Relaxed structures: Ba2MgPd

In Ba2MgPd, every Pd atom was replaced by Cu or Rh. Each began in the structure of Ba2MgPd, and the atoms and the lattice relaxed within its symmetry.

Ba2MgPd (R3m), relaxed in PBEsol (our DFT code):
{"group": "R3m", "cell": {"a": 4.625, "c": 25.027}, "sites": [["Ba", "3a", 0, 0, 0.0003], ["Ba", "3a", 0, 0, 0.1763], ["Mg", "3a", 0, 0, 0.4215], ["Pd", "3a", 0, 0, 0.7559]]}

Ba2MgPd (R3m), relaxed in SG4 (VASP):
{"group": "R3m", "cell": {"a": 4.635, "c": 25.202}, "sites": [["Ba", "3a", 0, 0, 0.0007], ["Ba", "3a", 0, 0, 0.176], ["Mg", "3a", 0, 0, 0.4216], ["Pd", "3a", 0, 0, 0.7558]]}

Ba2MgPd (R3m), relaxed in optB88-vdW (VASP):
{"group": "R3m", "cell": {"a": 4.645, "c": 25.158}, "sites": [["Ba", "3a", 0, 0, 0.0014], ["Ba", "3a", 0, 0, 0.822], ["Mg", "3a", 0, 0, 0.5785], ["Pd", "3a", 0, 0, 0.244]]}

Ba2MgPd (R3m), relaxed in SCAN (VASP):
{"group": "R3m", "cell": {"a": 4.654, "c": 25.973}, "sites": [["Ba", "3a", 0, 0, 0.825], ["Ba", "3a", 0, 0, 0.9982], ["Mg", "3a", 0, 0, 0.5783], ["Pd", "3a", 0, 0, 0.2444]]}

Ba2MgCu (R3m), relaxed in PBEsol (our DFT code):
{"group": "R3m", "cell": {"a": 4.656, "c": 25.004}, "sites": [["Ba", "3a", 0, 0, 0.1772], ["Ba", "3a", 0, 0, 0.9999], ["Cu", "3a", 0, 0, 0.7551], ["Mg", "3a", 0, 0, 0.4218]]}

Ba2MgCu (R3m), relaxed in SG4 (VASP):
{"group": "R3m", "cell": {"a": 4.675, "c": 25.182}, "sites": [["Ba", "3a", 0, 0, 0.0002], ["Ba", "3a", 0, 0, 0.1769], ["Cu", "3a", 0, 0, 0.7552], ["Mg", "3a", 0, 0, 0.4218]]}

Ba2MgCu (R3m), relaxed in optB88-vdW (VASP):
{"group": "R3m", "cell": {"a": 4.684, "c": 25.072}, "sites": [["Ba", "3a", 0, 0, 0.0019], ["Ba", "3a", 0, 0, 0.8209], ["Cu", "3a", 0, 0, 0.245], ["Mg", "3a", 0, 0, 0.5781]]}

Ba2MgCu (R3m), relaxed in SCAN (VASP):
{"group": "R3m", "cell": {"a": 4.695, "c": 26.105}, "sites": [["Ba", "3a", 0, 0, 0.8242], ["Ba", "3a", 0, 0, 0.9986], ["Cu", "3a", 0, 0, 0.245], ["Mg", "3a", 0, 0, 0.5781]]}

Ba2MgRh (R3m), relaxed in PBEsol (our DFT code) (doubtful: two programs disagree under PBEsol):
{"group": "R3m", "cell": {"a": 4.565, "c": 25.06}, "sites": [["Ba", "3a", 0, 0, 0.0044], ["Ba", "3a", 0, 0, 0.1725], ["Mg", "3a", 0, 0, 0.4217], ["Rh", "3a", 0, 0, 0.7555]]}

Ba2MgRh (R3m), relaxed in SG4 (VASP):
{"group": "R3m", "cell": {"a": 4.572, "c": 25.218}, "sites": [["Ba", "3a", 0, 0, 0.8277], ["Ba", "3a", 0, 0, 0.9954], ["Mg", "3a", 0, 0, 0.5782], ["Rh", "3a", 0, 0, 0.2445]]}

Ba2MgRh (R3m), relaxed in optB88-vdW (VASP):
{"group": "R3m", "cell": {"a": 4.587, "c": 25.067}, "sites": [["Ba", "3a", 0, 0, 0.0023], ["Ba", "3a", 0, 0, 0.1744], ["Mg", "3a", 0, 0, 0.4217], ["Rh", "3a", 0, 0, 0.7557]]}

Ba2MgRh (R3m), relaxed in SCAN (VASP):
{"group": "R3m", "cell": {"a": 4.584, "c": 26.164}, "sites": [["Ba", "3a", 0, 0, 0.0061], ["Ba", "3a", 0, 0, 0.1708], ["Mg", "3a", 0, 0, 0.4217], ["Rh", "3a", 0, 0, 0.7555]]}

Ba2MgCu (R3m), held on the lattice of Ba2MgPd, relaxed in r2SCAN (our DFT code):
{"group": "R3m", "cell": {"a": 4.686, "c": 26.053}, "sites": [["Ba", "3a", 0, 0, 0.8237], ["Ba", "3a", 0, 0, 0.9992], ["Cu", "3a", 0, 0, 0.2448], ["Mg", "3a", 0, 0, 0.5782]]}

Ba2MgCu (R3m), held on the lattice of Ba2MgPd, relaxed in PBEsol (our DFT code):
{"group": "R3m", "cell": {"a": 4.625, "c": 25.027}, "sites": [["Ba", "3a", 0, 0, 0.0004], ["Ba", "3a", 0, 0, 0.8224], ["Cu", "3a", 0, 0, 0.2449], ["Mg", "3a", 0, 0, 0.5782]]}

Ba2MgCu (R3m), held on the lattice of Ba2MgPd, relaxed in SG4 (VASP):
{"group": "R3m", "cell": {"a": 4.635, "c": 25.203}, "sites": [["Ba", "3a", 0, 0, 0.0002], ["Ba", "3a", 0, 0, 0.8226], ["Cu", "3a", 0, 0, 0.2449], ["Mg", "3a", 0, 0, 0.5782]]}

Ba2MgCu (R3m), held on the lattice of Ba2MgPd, relaxed in optB88-vdW (VASP):
{"group": "R3m", "cell": {"a": 4.644, "c": 25.155}, "sites": [["Ba", "3a", 0, 0, 0.0023], ["Ba", "3a", 0, 0, 0.8205], ["Cu", "3a", 0, 0, 0.2451], ["Mg", "3a", 0, 0, 0.5781]]}

Ba2MgCu (R3m), held on the lattice of Ba2MgPd, relaxed in SCAN (VASP):
{"group": "R3m", "cell": {"a": 4.654, "c": 25.982}, "sites": [["Ba", "3a", 0, 0, 0.8235], ["Ba", "3a", 0, 0, 0.9996], ["Cu", "3a", 0, 0, 0.2446], ["Mg", "3a", 0, 0, 0.5782]]}
